Relaxed structures: HfTa4C5

In HfTa4C5, one Hf atom in 4 was replaced by Ti, Zr or Nb. All runs used one cell of 40 atoms, in which the atoms and the lattice relaxed.

HfTa4C5 (R-3m), relaxed in r2SCAN:
{"group": "R-3m", "cell": {"a": 3.18, "c": 38.866}, "sites": [["C", "3a", 0, 0, 0], ["C", "6c", 0, 0, 0.2019], ["C", "6c", 0, 0, 0.3991], ["Hf", "3b", 0, 0, 0.5], ["Ta", "6c", 0, 0, 0.0985], ["Ta", "6c", 0, 0, 0.3]]}

Ti substituting for Hf in HfTa4C5 (R-3m), 1 in 4, relaxed in r2SCAN:
{"group": "R-3m", "cell": {"a": 6.341, "c": 38.781}, "sites": [["C", "3a", 0, 0, 0], ["C", "6c", 0, 0, 0.2018], ["C", "6c", 0, 0, 0.3995], ["C", "9e", 0, 0.5, 0], ["C", "18h", 0.001, 0.5005, 0.6006], ["C", "18h", 0.0051, 0.5026, 0.2012], ["Hf", "9d", 0, 0.5, 0.5], ["Ta", "6c", 0, 0, 0.0989], ["Ta", "6c", 0, 0, 0.2997], ["Ta", "18h", 0.003, 0.5015, 0.3001], ["Ta", "18h", 0.0031, 0.5015, 0.0992], ["Ti", "3b", 0, 0, 0.5]]}

Ti substituting for Hf in HfTa4C5 (R-3m), 1 in 4, relaxed in PBEsol:
{"group": "R-3m", "cell": {"a": 6.306, "c": 38.574}, "sites": [["C", "3a", 0, 0, 0], ["C", "6c", 0, 0, 0.2018], ["C", "6c", 0, 0, 0.3995], ["C", "9e", 0, 0.5, 0], ["C", "18h", 0.0008, 0.5004, 0.6005], ["C", "18h", 0.0056, 0.5028, 0.2011], ["Hf", "9d", 0, 0.5, 0.5], ["Ta", "6c", 0, 0, 0.0991], ["Ta", "6c", 0, 0, 0.2999], ["Ta", "18h", 0.0018, 0.5009, 0.3001], ["Ta", "18h", 0.0024, 0.5012, 0.0992], ["Ti", "3b", 0, 0, 0.5]]}

Zr substituting for Hf in HfTa4C5 (R-3m), 1 in 4, relaxed in r2SCAN:
{"group": "R-3m", "cell": {"a": 6.364, "c": 38.906}, "sites": [["C", "3b", 0, 0, 0.5], ["C", "6c", 0, 0, 0.101], ["C", "6c", 0, 0, 0.2981], ["C", "9d", 0, 0.5, 0.5], ["C", "18h", 0.0003, 0.5001, 0.899], ["C", "18h", 0.0021, 0.5011, 0.2978], ["Hf", "9e", 0, 0.5, 0], ["Ta", "6c", 0, 0, 0.1998], ["Ta", "6c", 0, 0, 0.4015], ["Ta", "18h", 0.0001, 0.5, 0.4015], ["Ta", "18h", 0.0001, 0.5001, 0.8001], ["Zr", "3a", 0, 0, 0]]}

Zr substituting for Hf in HfTa4C5 (R-3m), 1 in 4, relaxed in PBEsol:
{"group": "R-3m", "cell": {"a": 6.329, "c": 38.706}, "sites": [["C", "3b", 0, 0, 0.5], ["C", "6c", 0, 0, 0.1009], ["C", "6c", 0, 0, 0.2981], ["C", "9d", 0, 0.5, 0.5], ["C", "18h", 0.0002, 0.5001, 0.899], ["C", "18h", 0.0019, 0.5009, 0.2978], ["Hf", "9e", 0, 0.5, 0], ["Ta", "6c", 0, 0, 0.1998], ["Ta", "6c", 0, 0, 0.4015], ["Ta", "18h", 0, 0.5, 0.4014], ["Ta", "18h", 0.0001, 0.5, 0.8002], ["Zr", "3a", 0, 0, 0]]}

Nb substituting for Hf in HfTa4C5 (R-3m), 1 in 4, relaxed in r2SCAN:
{"group": "R-3m", "cell": {"a": 6.348, "c": 38.837}, "sites": [["C", "3b", 0, 0, 0.5], ["C", "6c", 0, 0, 0.1006], ["C", "6c", 0, 0, 0.2981], ["C", "9d", 0, 0.5, 0.5], ["C", "18h", 0.0006, 0.5003, 0.1007], ["C", "18h", 0.002, 0.501, 0.7015], ["Hf", "9e", 0, 0.5, 0], ["Nb", "3a", 0, 0, 0], ["Ta", "6c", 0, 0, 0.1998], ["Ta", "6c", 0, 0, 0.4008], ["Ta", "18h", 0.002, 0.501, 0.5989], ["Ta", "18h", 0.0024, 0.5012, 0.8001]]}

Nb substituting for Hf in HfTa4C5 (R-3m), 1 in 4, relaxed in PBEsol:
{"group": "R-3m", "cell": {"a": 6.313, "c": 38.63}, "sites": [["C", "3b", 0, 0, 0.5], ["C", "6c", 0, 0, 0.1006], ["C", "6c", 0, 0, 0.2982], ["C", "9d", 0, 0.5, 0.5], ["C", "18h", 0.0005, 0.5002, 0.1007], ["C", "18h", 0.0025, 0.5012, 0.7014], ["Hf", "9e", 0, 0.5, 0], ["Nb", "3a", 0, 0, 0], ["Ta", "6c", 0, 0, 0.1997], ["Ta", "6c", 0, 0, 0.4007], ["Ta", "18h", 0.0015, 0.5007, 0.599], ["Ta", "18h", 0.0016, 0.5008, 0.8001]]}
